Computed properties of HfTi2MoC2N2 (P1)

HfTi2MoC2N2 was derived from Ti3MoC2N2 (Imm2; itself made from TiN by substitution) by replacing 33.3% of the Ti by Hf in an ordered pattern, then rearranging the Hf and Ti atoms into a pattern of space group P1.

r2SCAN: meta-GGA DFT (VASP), gave the structure
PET-OMat-S: machine-learned potential, relaxed for itself

Computing times, on virtual CPUs of a shared Intel Xeon server
Method | k-points | One run
r2SCAN (VASP) | 6×6×5 | not given
r2SCAN (GPAW) | 6×6×5 | 17 min on 8 CPUs
PET-OMat-S | n/a | under 1 s on 1 CPU
One run is the wall time to compute the 16-atom cell from scratch, at fixed geometry with those k-points, plus any analysis of its bands, orbitals and charges, which differs between methods.

The formation energy's elemental references include diamond-cubic C. The density of states is a broadened average over interpolated bands, and can be 20% or more from the value at the Fermi level itself. The k-mesh alone can make changes of about 3% in the density of states, so its trend here is hardly resolved.

The crystal is triclinic (P1). Its primitive cell in POSCAR format:
HfTi2MoC2N2
1.0
-2.1835 2.1728 -4.4121
2.189 -2.1797 -4.4182
-4.3784 -4.3484 -0.0007
C N Hf Ti Mo
4 4 2 4 2
Direct
0.2596 0.2497 0.005
0.7457 0.7539 0.4945
0.2553 0.7454 0.7449
0.7392 0.2494 0.2555
0.7441 0.7504 0.003
0.254 0.2474 0.4949
0.7528 0.2565 0.7469
0.2604 0.7546 0.2543
0.0037 0.9986 0.0036
0.007 0.5009 0.7472
0.5036 0.5099 0.496
0.4998 0.4994 0.0028
0.999 0.998 0.499
0.5071 0.0158 0.2548
0.4893 0.9849 0.7405
0.9795 0.485 0.257

Formation energy (eV/atom): r2SCAN gives −1.230, PET-OMat-S gives −1.072
Volume per atom (Å³): r2SCAN gives 10.51, PET-OMat-S gives 10.58
Bulk modulus (GPa): PET-OMat-S gives 257
Density of states within 0.4 eV of E_F (states/eV per atom): r2SCAN gives 0.34

It has no band gap in r2SCAN, and the states at the Fermi level are mainly Mo d and Ti d.

At 0 K, PET-OMat-S finds no imaginary vibration in a supercell of 64 atoms. In r2SCAN another ordering, of space group C2, lies 3 meV/atom lower.